Relaxed structures: Ge3Si11

One point defect at a time was put into Ge3Si11: Si vacancy (site 10 of 11); Ge vacancy (site 1 of 3); Ge vacancy (site 2 of 3). The perfect cell has 56 atoms. Its lattice was held, and the atoms relaxed.

A neutral Ge vacancy (site 1 of 3) in Ge3Si11 (Cm), 56-atom cell, relaxed in r2SCAN:
55
Lattice="-1.0866 -7.7646 5.3759 1.0866 -7.7646 -5.3759 12.7654 1.9412 5.3753" pbc="T T T"
Si 2.72 -7.736 -3.699
Si 0.571 -7.756 -2.683
Si 0.6 -3.889 -2.674
Si 4.326 -7.321 -2.005
Si 0.28 -9.703 -1.352
Si 0.454 -5.826 -1.297
Si 0.272 -1.945 -1.344
Si 8.098 -7.748 -1.146
Ge 4.041 -9.439 -0.633
Si 7.876 -9.705 0.176
Si 7.687 -5.821 0.174
Si 1.825 -13.588 0.319
Si 1.882 -9.677 0.389
Si 1.877 -1.972 0.393
Si 2.128 -5.829 0.489
Si 11.683 -5.819 0.967
Ge 5.359 -5.819 1.118
Ge 5.684 -9.674 1.17
Ge 5.681 -1.971 1.176
Si 1.652 -11.676 1.681
Si 1.655 -3.884 1.75
Si 1.651 -7.77 1.751
Ge 9.527 -9.719 1.923
Ge 9.437 -5.824 1.907
Ge 9.526 -1.93 1.936
Si 5.406 -11.679 2.492
Si 5.401 0.038 2.494
Si 5.407 -7.755 2.554
Si 5.425 -3.892 2.561
Si -0.526 -7.767 2.694
Si -0.527 -3.885 2.69
Si 9.205 -11.65 3.316
Si 9.233 -7.774 3.291
Si 9.287 -3.881 3.306
Si 9.211 0.011 3.318
Si 3.254 -12.088 3.374
Si 3.253 -7.892 3.466
Si 3.262 -3.759 3.466
Si 7.009 -11.657 4.231
Si 7.074 -7.769 4.234
Si 7.108 -3.881 4.239
Ge 2.952 -9.973 4.748
Ge 2.951 -5.824 4.757
Si 10.852 -11.645 5.008
Si 10.885 -7.77 4.991
Si 10.981 -3.887 5.003
Si 10.87 0.007 5.001
Si 6.857 -5.823 5.534
Si 6.785 -9.707 5.561
Si 10.66 -5.827 6.327
Si 10.653 -1.946 6.323
Si 10.647 -9.703 6.351
Ge 4.682 -5.822 6.492
Ge 8.456 -5.819 7.317
Si 11.904 -3.883 9.363

A neutral Ge vacancy (site 1 of 3) in Ge3Si11 (Cm), 56-atom cell, relaxed in PBEsol:
55
Lattice="-1.085 -7.7515 5.365 1.085 -7.7515 -5.365 12.7472 1.9379 5.3647" pbc="T T T"
Si 2.726 -7.717 -3.679
Si 0.575 -7.742 -2.674
Si 0.608 -3.881 -2.662
Si 4.305 -7.233 -1.961
Si 0.29 -9.692 -1.35
Si 0.487 -5.816 -1.285
Si 8.074 -7.734 -1.14
Ge 4.034 -9.395 -0.642
Si 7.854 -9.696 0.173
Si 7.643 -5.811 0.175
Si 1.817 -13.565 0.32
Si 1.886 -9.663 0.395
Si 1.879 -1.965 0.401
Si 2.22 -5.818 0.459
Si 11.663 -5.809 0.97
Ge 5.273 -5.811 1.058
Ge 5.662 -9.661 1.171
Ge 5.656 -1.965 1.179
Si 1.662 -11.659 1.689
Si 1.663 -7.743 1.736
Si 1.668 -3.891 1.735
Ge 9.515 -9.708 1.913
Ge 9.41 -5.814 1.897
Ge 9.51 -1.923 1.931
Si 5.374 -11.665 2.498
Si 5.395 -7.727 2.539
Si 5.417 -3.902 2.545
Si 5.369 0.044 2.501
Si -0.513 -7.749 2.684
Si -0.513 -3.884 2.679
Si 9.184 -11.629 3.317
Si 9.22 -7.763 3.282
Si 9.285 -3.874 3.301
Si 9.192 0.012 3.319
Si 3.233 -12.142 3.405
Si 3.249 -7.891 3.46
Si 3.262 -3.741 3.461
Si -0.806 -9.686 4.025
Si 6.985 -11.637 4.225
Si 7.061 -7.752 4.219
Si 7.102 -3.879 4.222
Ge 2.944 -9.985 4.729
Ge 2.944 -5.815 4.742
Si 10.834 -11.624 5.004
Si 10.875 -7.76 4.976
Si 10.988 -3.881 4.991
Si 10.858 0.011 4.991
Si 6.852 -5.813 5.524
Si 6.764 -9.684 5.551
Si 10.637 -9.683 6.344
Si 10.654 -5.818 6.31
Si 10.646 -1.944 6.307
Ge 4.673 -5.812 6.48
Ge 8.449 -5.808 7.306
Si 11.881 -3.877 9.342

A neutral Ge vacancy (site 2 of 3) in Ge3Si11 (Cm), 56-atom cell, relaxed in r2SCAN:
55
Lattice="-1.0866 -7.7646 5.3759 1.0866 -7.7646 -5.3759 12.7654 1.9412 5.3753" pbc="T T T"
Si 2.662 -7.766 -3.67
Si 0.555 -3.874 -2.671
Si 4.35 -7.757 -2
Si 0.355 -5.823 -1.331
Si 8.109 -7.762 -1.18
Ge 4.072 -9.675 -0.613
Ge 4.41 -5.825 -0.563
Si 7.577 -5.82 0.066
Si 7.868 -9.675 0.164
Si 1.803 -13.588 0.397
Si 1.873 -9.704 0.372
Si 2.065 -5.825 0.384
Si 1.869 -1.943 0.38
Si 11.617 -5.819 0.953
Ge 5.716 -9.439 1.189
Ge 5.713 -2.208 1.194
Si 1.608 -11.642 1.71
Si 1.676 -7.755 1.716
Si 1.673 -3.898 1.716
Ge 9.512 -9.704 1.921
Ge 9.321 -5.822 1.868
Ge 9.503 -1.943 1.93
Si 5.435 -11.518 2.471
Si 5.425 -0.125 2.471
Si 5.44 -7.33 2.569
Si 5.451 -4.319 2.571
Si -0.503 -7.761 2.681
Si 13.268 -5.824 2.691
Si -0.511 -3.893 2.679
Si 9.222 -11.648 3.305
Si 9.188 -7.759 3.296
Si 9.221 -3.893 3.305
Si 9.224 0.006 3.309
Si 3.281 -11.653 3.38
Si 3.284 -7.732 3.448
Si 3.288 -3.919 3.447
Si 13.026 -7.774 4.014
Si 7.026 -11.645 4.195
Si 7.033 -7.739 4.269
Si 7.053 -3.911 4.272
Ge 2.982 -9.738 4.768
Ge 2.9 -5.825 4.82
Si 10.848 -11.643 5.005
Si 10.864 -7.768 4.98
Si 10.922 -3.888 4.989
Si 10.857 0.005 5.009
Si 6.776 -9.737 5.544
Si 6.835 -5.824 5.617
Si 10.624 -9.7 6.341
Si 10.659 -5.826 6.323
Si 10.639 -1.95 6.33
Ge 4.628 -5.823 6.557
Ge 8.477 -5.823 7.339
Si 11.937 -7.753 9.403
Si 11.921 -3.886 9.386

A neutral Ge vacancy (site 2 of 3) in Ge3Si11 (Cm), 56-atom cell, relaxed in PBEsol:
55
Lattice="-1.085 -7.7515 5.365 1.085 -7.7515 -5.365 12.7472 1.9379 5.3647" pbc="T T T"
Si 2.655 -7.748 -3.656
Si 0.555 -3.865 -2.66
Si 4.344 -7.729 -1.986
Si 0.369 -5.813 -1.323
Si 8.081 -7.73 -1.164
Ge 4.08 -9.663 -0.619
Ge 4.47 -5.817 -0.502
Si 7.473 -5.807 0.1
Si 7.848 -9.661 0.153
Si 1.793 -13.565 0.394
Si 1.879 -9.695 0.37
Si 2.088 -5.816 0.382
Si 1.873 -1.933 0.381
Si 11.587 -5.808 0.956
Ge 5.708 -9.395 1.195
Ge 5.703 -2.232 1.201
Si 1.609 -11.627 1.713
Si 1.686 -7.743 1.709
Si 1.682 -3.892 1.709
Ge 9.49 -9.695 1.915
Ge 9.282 -5.811 1.854
Ge 9.479 -1.933 1.926
Si 5.426 -11.487 2.466
Si 5.446 -7.24 2.521
Si 5.462 -4.391 2.523
Si 5.414 -0.136 2.466
Si -0.495 -7.75 2.672
Si 13.242 -5.814 2.688
Si -0.502 -3.888 2.67
Si 9.198 -11.633 3.308
Si 9.167 -7.746 3.286
Si 9.206 -3.887 3.299
Si 9.198 0.012 3.313
Si 3.28 -11.649 3.385
Si 3.303 -7.714 3.429
Si 3.309 -3.92 3.426
Si 13.01 -7.766 4.007
Si 7.001 -11.64 4.2
Si 7.009 -7.72 4.245
Si 7.034 -3.909 4.248
Ge 2.989 -9.719 4.753
Ge 2.895 -5.815 4.806
Si 10.829 -11.622 5
Si 10.848 -7.758 4.965
Si 10.914 -3.88 4.976
Si 10.837 0.006 5.003
Si 6.756 -9.716 5.524
Si 6.826 -5.814 5.603
Si 10.607 -9.679 6.334
Si 10.65 -5.817 6.306
Si 10.624 -1.95 6.319
Ge 4.621 -5.812 6.547
Ge 8.47 -5.812 7.326
Si 11.919 -7.735 9.389
Si 11.9 -3.88 9.361
